Crystal record: LaCrSn4 (Pmma)

The starting structure is that of PrCoAl4 (Pmma), with Co replaced by Cr, Pr replaced by La, and Al replaced by Sn.

VASP relaxed the atoms and the lattice in PBE, with PBE PAW potentials (Cr_pv, Sn_d, La), a 520 eV cutoff, Gaussian smearing of 0.1 eV and 6×3×2 k-points along the computed cell's own vectors. The spins are collinear and spin–orbit coupling is left out, so no moment has an orbital part. An atom's moment is the part within a sphere round it, so the atoms' moments needn't add up to the cell's. In a test, such moments on V to Ni lay typically 0.2 to 0.4 μB from measured ordered moments. In a test, a search of spin orders like the one below ended with antiparallel spins for three in four known antiferromagnets, and with parallel ones for seven in eight ferromagnets.

Computing times, on virtual CPUs of a shared server
Method | k-points | Work | Runs | Total CPU time
PBE (VASP) | 6×3×2 | 1 cell of 24 atoms, relaxed | 14 | 23 h
A total includes any relaxation, mostly from another method's geometry, and further runs for band edges, spin states, other properties or references, whose cells and meshes can differ.

The PBE formation energy is against the pure elements, each relaxed by the same method, and has no fitted corrections. In a test on known compounds, such values lay typically 0.05 eV per atom from measured enthalpies, and over 0.18 in one case of ten. It doesn't show whether the crystal is stable against other compounds.

The crystal is orthorhombic (Pmma). Its 24-atom cell in fractional coordinates:
a, b, c = 4.408, 8.53, 16.215 Å; α, β, γ = 90°, 90°, 90°
Cr 0 0.25 0.6431
Cr 0 0.75 0.8569
Cr 0 0.25 0.1431
Cr 0 0.75 0.3569
Sn 0 0 0.75
Sn 0 0.5 0.75
Sn 0.5 0.75 0.733
Sn 0.5 0.429 0.583
Sn 0.5 0.071 0.583
Sn 0.5 0.929 0.917
Sn 0.5 0.571 0.917
Sn 0.5 0.25 0.767
Sn 0 0 0.25
Sn 0 0.5 0.25
Sn 0.5 0.75 0.233
Sn 0.5 0.429 0.083
Sn 0.5 0.071 0.083
Sn 0.5 0.929 0.417
Sn 0.5 0.571 0.417
Sn 0.5 0.25 0.267
La 0 0.75 0.5757
La 0 0.25 0.9243
La 0 0.75 0.0757
La 0 0.25 0.4243

Spin moments in μB, in the same order of atoms:
PBE: 2.68 2.68 −2.68 −2.68 −0.08 −0.08 −0.05 −0.05 −0.05 −0.05 −0.05 −0.05 0.08 0.08 0.05 0.05 0.05 0.05 0.05 0.05 −0.04 −0.04 0.04 0.04

Property | Method and value
Net spin moment of the 24-atom cell | PBE gives 0.00 μB
Formation energy | PBE gives −0.197 eV/atom
Volume | PBE gives 25.40 Å³ per atom

In PBE the state given has antiparallel spins that cancel, and no gap or one of under 0.1 eV. Its spins started with sizes of 3 μB on Cr. The cell was doubled to hold this order. The crystal was first relaxed from a start with parallel spins, and two other patterns of signs were then tried at that geometry. The lower lay 36 meV per atom of Cr below the first state, so it was relaxed in its turn and is the one given. The first had parallel spins, with a net moment of 8.13 μB for this cell. An order that wasn't tried may lie lower. The relaxation kept the symmetry of the atoms and their starting spins. Any distortions of under 0.02 Å were then averaged out.